Relaxed structures: Hf2TiSSe5

Hydrostatic pressure was applied to Hf2TiSSe5. The atoms and the lattice relaxed at each pressure.

Hf2TiSSe5 (Cm), relaxed in SCAN+rVV10 (VASP):
{"group": "Cm", "cell": {"a": 13.79, "b": 3.661, "c": 8.816, "beta": 106.76}, "sites": [["Hf", "2a", 0.0019, 0, 0.9968], ["Hf", "2a", 0.1678, 0.5, 0.3327], ["S", "2a", 0.1324, 0.5, 0.0338], ["Se", "2a", 0.0257, 0, 0.3081], ["Se", "2a", 0.2001, 0.5, 0.6434], ["Se", "2a", 0.3098, 0, 0.3648], ["Se", "2a", 0.3574, 0, 0.965], ["Se", "2a", 0.4703, 0.5, 0.6891], ["Ti", "2a", 0.3346, 0, 0.6663]]}

Hf2TiSSe5 (Cm), relaxed in r2SCAN+D3(BJ)-ATM (our DFT code):
{"group": "Cm", "cell": {"a": 13.855, "b": 3.671, "c": 8.853, "beta": 106.84}, "sites": [["Hf", "2a", 0.0017, 0, 0.9964], ["Hf", "2a", 0.1681, 0.5, 0.3331], ["S", "2a", 0.1325, 0.5, 0.034], ["Se", "2a", 0.0258, 0, 0.3077], ["Se", "2a", 0.2007, 0.5, 0.6437], ["Se", "2a", 0.31, 0, 0.3659], ["Se", "2a", 0.3574, 0, 0.964], ["Se", "2a", 0.4695, 0.5, 0.6887], ["Ti", "2a", 0.3344, 0, 0.6665]]}

Hf2TiSSe5 (Cm), relaxed in HSE06+D3(BJ) (our DFT code):
{"group": "Cm", "cell": {"a": 13.329, "b": 3.62, "c": 8.595, "beta": 105.19}, "sites": [["Hf", "2a", 0.0018, 0, 0.9959], ["Hf", "2a", 0.1685, 0.5, 0.3332], ["S", "2a", 0.1372, 0.5, 0.0292], ["Se", "2a", 0.0216, 0, 0.3118], ["Se", "2a", 0.1967, 0.5, 0.649], ["Se", "2a", 0.315, 0, 0.3631], ["Se", "2a", 0.3527, 0, 0.9678], ["Se", "2a", 0.4725, 0.5, 0.6831], ["Ti", "2a", 0.334, 0, 0.6669]]}

Hf2TiSSe5 (Cm), relaxed in optB88-vdW (SIESTA):
{"group": "Cm", "cell": {"a": 13.82, "b": 3.7, "c": 8.865, "beta": 106.2}, "sites": [["Hf", "2a", 0.002, 0, 0.996], ["Hf", "2a", 0.1681, 0.5, 0.3328], ["S", "2a", 0.1336, 0.5, 0.033], ["Se", "2a", 0.0247, 0, 0.3087], ["Se", "2a", 0.1984, 0.5, 0.6446], ["Se", "2a", 0.3109, 0, 0.3635], ["Se", "2a", 0.3564, 0, 0.9668], ["Se", "2a", 0.4717, 0.5, 0.6878], ["Ti", "2a", 0.3342, 0, 0.6667]]}

Hf2TiSSe5 (Cm), at 1.5 GPa, relaxed in r2SCAN+D3(BJ) (our DFT code):
{"group": "Cm", "cell": {"a": 13.447, "b": 3.643, "c": 8.664, "beta": 105.37}, "sites": [["Hf", "2a", 0.0018, 0, 0.9961], ["Hf", "2a", 0.1684, 0.5, 0.3328], ["S", "2a", 0.1358, 0.5, 0.0304], ["Se", "2a", 0.023, 0, 0.3105], ["Se", "2a", 0.1973, 0.5, 0.647], ["Se", "2a", 0.3133, 0, 0.3631], ["Se", "2a", 0.3542, 0, 0.9677], ["Se", "2a", 0.4722, 0.5, 0.6853], ["Ti", "2a", 0.3341, 0, 0.667]]}

Hf2TiSSe5 (Cm), at 1.5 GPa, relaxed in rVV10 (our DFT code):
{"group": "Cm", "cell": {"a": 13.524, "b": 3.682, "c": 8.733, "beta": 105.0}, "sites": [["Hf", "2a", 0.0021, 0, 0.9954], ["Hf", "2a", 0.1687, 0.5, 0.3327], ["S", "2a", 0.1367, 0.5, 0.0296], ["Se", "2a", 0.0217, 0, 0.3116], ["Se", "2a", 0.1958, 0.5, 0.6482], ["Se", "2a", 0.3147, 0, 0.3619], ["Se", "2a", 0.3528, 0, 0.9692], ["Se", "2a", 0.4736, 0.5, 0.6839], ["Ti", "2a", 0.3338, 0, 0.6675]]}

Hf2TiSSe5 (Cm), at 1.5 GPa, relaxed in SCAN+rVV10 (VASP):
{"group": "Cm", "cell": {"a": 13.484, "b": 3.634, "c": 8.665, "beta": 105.66}, "sites": [["Hf", "2a", 0.0022, 0, 0.9965], ["Hf", "2a", 0.1686, 0.5, 0.3328], ["S", "2a", 0.1351, 0.5, 0.0309], ["Se", "2a", 0.0237, 0, 0.31], ["Se", "2a", 0.1969, 0.5, 0.6459], ["Se", "2a", 0.3125, 0, 0.3626], ["Se", "2a", 0.355, 0, 0.9681], ["Se", "2a", 0.472, 0.5, 0.6862], ["Ti", "2a", 0.3339, 0, 0.6672]]}

Hf2TiSSe5 (Cm), at 1.5 GPa, relaxed in HSE06+D3(BJ) (our DFT code):
{"group": "Cm", "cell": {"a": 13.122, "b": 3.594, "c": 8.491, "beta": 104.6}, "sites": [["Hf", "2a", 0.0018, 0, 0.9957], ["Hf", "2a", 0.1687, 0.5, 0.3331], ["S", "2a", 0.1392, 0.5, 0.0272], ["Se", "2a", 0.0201, 0, 0.3132], ["Se", "2a", 0.1947, 0.5, 0.6508], ["Se", "2a", 0.3169, 0, 0.3615], ["Se", "2a", 0.3509, 0, 0.9699], ["Se", "2a", 0.474, 0.5, 0.6813], ["Ti", "2a", 0.3338, 0, 0.6672]]}

Hf2TiSSe5 (Cm), at 1.5 GPa, relaxed in optB88-vdW (SIESTA):
{"group": "Cm", "cell": {"a": 13.529, "b": 3.674, "c": 8.726, "beta": 105.22}, "sites": [["Hf", "2a", 0.0021, 0, 0.9959], ["Hf", "2a", 0.1684, 0.5, 0.3326], ["S", "2a", 0.136, 0.5, 0.0304], ["Se", "2a", 0.0226, 0, 0.3107], ["Se", "2a", 0.196, 0.5, 0.647], ["Se", "2a", 0.3133, 0, 0.3615], ["Se", "2a", 0.3539, 0, 0.9694], ["Se", "2a", 0.4737, 0.5, 0.6855], ["Ti", "2a", 0.334, 0, 0.6672]]}

Hf2TiSSe5 (Cm), at 3 GPa, relaxed in r2SCAN+D3(BJ) (our DFT code):
{"group": "Cm", "cell": {"a": 13.239, "b": 3.62, "c": 8.561, "beta": 104.75}, "sites": [["Hf", "2a", 0.0018, 0, 0.9959], ["Hf", "2a", 0.1686, 0.5, 0.3327], ["S", "2a", 0.1377, 0.5, 0.0285], ["Se", "2a", 0.0215, 0, 0.312], ["Se", "2a", 0.1953, 0.5, 0.6487], ["Se", "2a", 0.3151, 0, 0.3617], ["Se", "2a", 0.3524, 0, 0.9697], ["Se", "2a", 0.4737, 0.5, 0.6835], ["Ti", "2a", 0.3339, 0, 0.6672]]}

Hf2TiSSe5 (Cm), at 3 GPa, relaxed in rVV10 (our DFT code):
{"group": "Cm", "cell": {"a": 13.336, "b": 3.656, "c": 8.633, "beta": 104.51}, "sites": [["Hf", "2a", 0.0022, 0, 0.9953], ["Hf", "2a", 0.1689, 0.5, 0.3326], ["S", "2a", 0.1385, 0.5, 0.0277], ["Se", "2a", 0.0203, 0, 0.3129], ["Se", "2a", 0.1939, 0.5, 0.6499], ["Se", "2a", 0.3164, 0, 0.3605], ["Se", "2a", 0.3512, 0, 0.9711], ["Se", "2a", 0.4749, 0.5, 0.6822], ["Ti", "2a", 0.3336, 0, 0.6678]]}

Hf2TiSSe5 (Cm), at 3 GPa, relaxed in SCAN+rVV10 (VASP):
{"group": "Cm", "cell": {"a": 13.253, "b": 3.613, "c": 8.563, "beta": 105.02}, "sites": [["Hf", "2a", 0.0018, 0, 0.9967], ["Hf", "2a", 0.1682, 0.5, 0.3331], ["S", "2a", 0.1368, 0.5, 0.0297], ["Se", "2a", 0.0214, 0, 0.3117], ["Se", "2a", 0.1957, 0.5, 0.6479], ["Se", "2a", 0.3139, 0, 0.3605], ["Se", "2a", 0.3527, 0, 0.9692], ["Se", "2a", 0.4746, 0.5, 0.6848], ["Ti", "2a", 0.335, 0, 0.6663]]}

Hf2TiSSe5 (Cm), at 3 GPa, relaxed in HSE06+D3(BJ) (our DFT code):
{"group": "Cm", "cell": {"a": 12.967, "b": 3.571, "c": 8.408, "beta": 104.22}, "sites": [["Hf", "2a", 0.0018, 0, 0.9956], ["Hf", "2a", 0.1688, 0.5, 0.333], ["S", "2a", 0.1407, 0.5, 0.0256], ["Se", "2a", 0.0189, 0, 0.3144], ["Se", "2a", 0.1931, 0.5, 0.6522], ["Se", "2a", 0.3183, 0, 0.3603], ["Se", "2a", 0.3495, 0, 0.9715], ["Se", "2a", 0.4752, 0.5, 0.6799], ["Ti", "2a", 0.3336, 0, 0.6674]]}

Hf2TiSSe5 (Cm), at 3 GPa, relaxed in optB88-vdW (SIESTA):
{"group": "Cm", "cell": {"a": 13.335, "b": 3.65, "c": 8.624, "beta": 104.66}, "sites": [["Hf", "2a", 0.0022, 0, 0.9956], ["Hf", "2a", 0.1686, 0.5, 0.3325], ["S", "2a", 0.1378, 0.5, 0.0285], ["Se", "2a", 0.0211, 0, 0.3121], ["Se", "2a", 0.1942, 0.5, 0.6488], ["Se", "2a", 0.315, 0, 0.3601], ["Se", "2a", 0.3523, 0, 0.9713], ["Se", "2a", 0.475, 0.5, 0.6836], ["Ti", "2a", 0.3338, 0, 0.6675]]}

Hf2TiSSe5 (Cm), at 6 GPa, relaxed in r2SCAN+D3(BJ) (our DFT code):
{"group": "Cm", "cell": {"a": 12.957, "b": 3.576, "c": 8.409, "beta": 104.07}, "sites": [["Hf", "2a", 0.0018, 0, 0.9957], ["Hf", "2a", 0.1689, 0.5, 0.3327], ["S", "2a", 0.1405, 0.5, 0.0258], ["Se", "2a", 0.0193, 0, 0.3141], ["Se", "2a", 0.1926, 0.5, 0.6513], ["Se", "2a", 0.3176, 0, 0.3595], ["Se", "2a", 0.35, 0, 0.9725], ["Se", "2a", 0.4757, 0.5, 0.6809], ["Ti", "2a", 0.3335, 0, 0.6676]]}

Hf2TiSSe5 (Cm), at 6 GPa, relaxed in rVV10 (our DFT code):
{"group": "Cm", "cell": {"a": 13.078, "b": 3.608, "c": 8.486, "beta": 104.04}, "sites": [["Hf", "2a", 0.0021, 0, 0.9952], ["Hf", "2a", 0.1692, 0.5, 0.3325], ["S", "2a", 0.1412, 0.5, 0.025], ["Se", "2a", 0.0184, 0, 0.3148], ["Se", "2a", 0.1914, 0.5, 0.6522], ["Se", "2a", 0.3188, 0, 0.3586], ["Se", "2a", 0.3489, 0, 0.9738], ["Se", "2a", 0.4767, 0.5, 0.6798], ["Ti", "2a", 0.3333, 0, 0.6681]]}

Hf2TiSSe5 (Cm), at 6 GPa, relaxed in SCAN+rVV10 (VASP):
{"group": "Cm", "cell": {"a": 12.972, "b": 3.571, "c": 8.414, "beta": 104.31}, "sites": [["Hf", "2a", 0.0014, 0, 0.996], ["Hf", "2a", 0.1686, 0.5, 0.3324], ["S", "2a", 0.1392, 0.5, 0.0268], ["Se", "2a", 0.0197, 0, 0.3138], ["Se", "2a", 0.193, 0.5, 0.6503], ["Se", "2a", 0.317, 0, 0.359], ["Se", "2a", 0.3501, 0, 0.9722], ["Se", "2a", 0.4767, 0.5, 0.6822], ["Ti", "2a", 0.3344, 0, 0.6671]]}

Hf2TiSSe5 (Cm), at 6 GPa, relaxed in r2SCAN+D3(BJ)-ATM (our DFT code):
{"group": "Cm", "cell": {"a": 12.985, "b": 3.581, "c": 8.423, "beta": 104.12}, "sites": [["Hf", "2a", 0.0019, 0, 0.9958], ["Hf", "2a", 0.1688, 0.5, 0.3327], ["S", "2a", 0.1402, 0.5, 0.026], ["Se", "2a", 0.0195, 0, 0.3139], ["Se", "2a", 0.1928, 0.5, 0.651], ["Se", "2a", 0.3174, 0, 0.3596], ["Se", "2a", 0.3503, 0, 0.9723], ["Se", "2a", 0.4756, 0.5, 0.6812], ["Ti", "2a", 0.3336, 0, 0.6675]]}

Hf2TiSSe5 (Cm), at 6 GPa, relaxed in HSE06+D3(BJ) (our DFT code):
{"group": "Cm", "cell": {"a": 12.74, "b": 3.528, "c": 8.279, "beta": 103.83}, "sites": [["Hf", "2a", 0.0018, 0, 0.9955], ["Hf", "2a", 0.1691, 0.5, 0.3329], ["S", "2a", 0.143, 0.5, 0.0233], ["Se", "2a", 0.0172, 0, 0.3161], ["Se", "2a", 0.1908, 0.5, 0.6543], ["Se", "2a", 0.3205, 0, 0.3585], ["Se", "2a", 0.3473, 0, 0.974], ["Se", "2a", 0.477, 0.5, 0.6778], ["Ti", "2a", 0.3333, 0, 0.6677]]}

Hf2TiSSe5 (Cm), at 6 GPa, relaxed in optB88-vdW (SIESTA):
{"group": "Cm", "cell": {"a": 13.067, "b": 3.605, "c": 8.477, "beta": 104.07}, "sites": [["Hf", "2a", 0.0021, 0, 0.9956], ["Hf", "2a", 0.1689, 0.5, 0.3323], ["S", "2a", 0.1404, 0.5, 0.0258], ["Se", "2a", 0.0192, 0, 0.3142], ["Se", "2a", 0.1916, 0.5, 0.6511], ["Se", "2a", 0.3175, 0, 0.3581], ["Se", "2a", 0.3498, 0, 0.9738], ["Se", "2a", 0.4769, 0.5, 0.6813], ["Ti", "2a", 0.3334, 0, 0.6678]]}
